Relaxed structures: Pt6GaBi

In Pt6GaBi, every Bi atom was replaced by As, Sb or Pb. Each began in the structure of Pt6GaBi, and the atoms and the lattice relaxed within its symmetry.

Pt6GaAs (P4/mmm), unstable to distortion according to a learned potential, relaxed in PBE (VASP):
{"group": "P4/mmm", "cell": {"a": 3.992, "c": 7.872}, "sites": [["As", "1a", 0, 0, 0], ["Ga", "1b", 0, 0, 0.5], ["Pt", "1c", 0.5, 0.5, 0], ["Pt", "1d", 0.5, 0.5, 0.5], ["Pt", "4i", 0, 0.5, 0.2553]]}

Pt6GaSb (P4/mmm), unstable to distortion according to a learned potential, relaxed in PBE (VASP):
{"group": "P4/mmm", "cell": {"a": 4.016, "c": 8.018}, "sites": [["Ga", "1b", 0, 0, 0.5], ["Pt", "1c", 0.5, 0.5, 0], ["Pt", "1d", 0.5, 0.5, 0.5], ["Pt", "4i", 0, 0.5, 0.259], ["Sb", "1a", 0, 0, 0]]}

Pt6GaPb (P4/mmm), relaxed in PBE (VASP):
{"group": "P4/mmm", "cell": {"a": 4.04, "c": 8.078}, "sites": [["Ga", "1b", 0, 0, 0.5], ["Pb", "1a", 0, 0, 0], ["Pt", "1c", 0.5, 0.5, 0], ["Pt", "1d", 0.5, 0.5, 0.5], ["Pt", "4i", 0, 0.5, 0.2675]]}
